Relaxed structures: Al

The crystal structure of Al at 5 GPa was changed from bcc to fcc, R-3m or hcp. The composition was held, and the atoms and the lattice relaxed at 5 GPa within each structure's symmetry.

Al (Im-3m), at 5 GPa, relaxed in TM (VASP):
{"group": "Im-3m", "cell": {"a": 3.122}, "sites": [["Al", "2a", 0, 0, 0]]}

Al (Fm-3m), at 5 GPa, relaxed in r2SCAN (VASP):
{"group": "Fm-3m", "cell": {"a": 3.926}, "sites": [["Al", "4a", 0, 0, 0]]}

Al (Fm-3m), at 5 GPa, relaxed in TM (VASP):
{"group": "Fm-3m", "cell": {"a": 3.915}, "sites": [["Al", "4a", 0, 0, 0]]}

Al (R-3m), at 5 GPa, relaxed in r2SCAN (VASP):
{"group": "R-3m", "cell": {"a": 2.768, "c": 20.6}, "sites": [["Al", "3a", 0, 0, 0], ["Al", "6c", 0, 0, 0.2225]]}

Al (R-3m), at 5 GPa, relaxed in PBEsol (VASP):
{"group": "R-3m", "cell": {"a": 2.779, "c": 20.754}, "sites": [["Al", "3a", 0, 0, 0], ["Al", "6c", 0, 0, 0.2225]]}

Al (R-3m), at 5 GPa, relaxed in TM (VASP):
{"group": "R-3m", "cell": {"a": 2.76, "c": 20.561}, "sites": [["Al", "3a", 0, 0, 0], ["Al", "6c", 0, 0, 0.2225]]}

Al (P63/mmc), at 5 GPa, relaxed in r2SCAN (VASP):
{"group": "P6_3/mmc", "cell": {"a": 2.774, "c": 4.554}, "sites": [["Al", "2c", "1/3", "2/3", 0.25]]}

Al (P63/mmc), at 5 GPa, relaxed in PBEsol (VASP):
{"group": "P6_3/mmc", "cell": {"a": 2.789, "c": 4.581}, "sites": [["Al", "2c", "1/3", "2/3", 0.25]]}

Al (P63/mmc), at 5 GPa, relaxed in TM (VASP):
{"group": "P6_3/mmc", "cell": {"a": 2.768, "c": 4.543}, "sites": [["Al", "2c", "1/3", "2/3", 0.25]]}
